Relaxed structures: NbWMo2Ge8

In NbWMo2Ge8, every Mo atom was replaced by V, Hf or Ta. Each began in the structure of NbWMo2Ge8, and the atoms and the lattice relaxed within its symmetry.

NbWHf2Ge8 (Pmmm), held on the lattice of NbWMo2Ge8, relaxed in PBEsol (GPAW):
{"group": "Pmmm", "cell": {"a": 3.311, "b": 6.635, "c": 8.259}, "sites": [["Ge", "2s", 0.5, 0, 0.1768], ["Ge", "2t", 0.5, 0.5, 0.1752], ["Ge", "4u", 0, 0.2466, 0.3404], ["Hf", "2m", 0, 0.2502, 0], ["Nb", "1h", 0.5, 0.5, 0.5], ["W", "1d", 0.5, 0, 0.5]]}
